PbAl2TiO6 (C2/c)

The starting structure is a calculated one from the Alexandria database (agm004974857).

Method
We optimised the atoms and lattice with plane-wave HSE06 in our DFT code, keeping the symmetry. We then ran the hybrid HSEsol+SOC (our DFT code) on the result. For comparison we relaxed it with r2SCAN (our DFT code) and the machine-learned potential MACE-MPA-0.

Computing times, on virtual CPUs of a shared AMD EPYC server
Method | k-points | One run
HSE06 (our DFT code) | 3×3×4 | 61 s on 2 CPUs
HSE06 (VASP) | 2×2×3 | not given
r2SCAN (our DFT code) | 3×3×4 | 43 s on 1 CPU
rMS-RPBEl (VASP) | 3×3×4 | not given
r2SCAN+rVV10 (our DFT code) | 3×3×4 | 30 s on 1 CPU
HSEsol+SOC (our DFT code) | 2×2×3 | 3.4 min on 2 CPUs
MACE-MPA-0 | n/a | under 1 s on 1 CPU
One run is the wall time to compute the 20-atom cell from scratch, at fixed geometry with those k-points, plus any analysis of its bands, orbitals and charges, which differs between methods. Semilocal runs correct the energies, forces and stresses of HSE06 (VASP) and HSEsol+SOC (our DFT code) for a coarse k-mesh, and a single run's time leaves them out.

HSEsol is HSE06's screened hybrid on PBEsol in place of PBE.

Properties
Property | Method and value
Band gap (eV) | HSE06 gives 4.90, r2SCAN gives 3.86, HSEsol+SOC gives 4.48
Formation energy (eV/atom) | HSE06 gives −2.684, r2SCAN gives −2.824, MACE-MPA-0 gives −2.745
Volume per atom (Å³) | HSE06 gives 13.42, r2SCAN gives 13.41, MACE-MPA-0 gives 13.85
Harmonic-mean electron mass (m_e) | r2SCAN gives 1.964
Harmonic-mean hole mass (m_e) | r2SCAN gives 1.44, HSEsol+SOC gives 1.36
Highest TO phonon at Γ (cm⁻¹) | MACE-MPA-0 gives 790

In HSE06 the gap is nearly direct.

Stability
At 0 K, PBEsol in our DFT code finds a vibration that is very soft or unstable.

Structure
Monoclinic, C2/c (No. 15), with a = 8.715 Å, b = 11.091 Å, c = 6.132 Å, β = 115.1°
O 8f (0.089, 0.7222, 0.034), 8f (0.382, 0.0444, 0.048), 8f (0.140, 0.0897, 0.206)
Al 8f (0.375, 0.0712, 0.337)
Ti 4e (0, 0.2006, 1/4)
Pb 4e (0, 0.1053, 3/4)

Ti has 4 O at 1.79 to 1.83 Å; Al has 5 O at 1.80 to 1.95 Å; Pb has 6 O at 2.54 to 2.62 Å.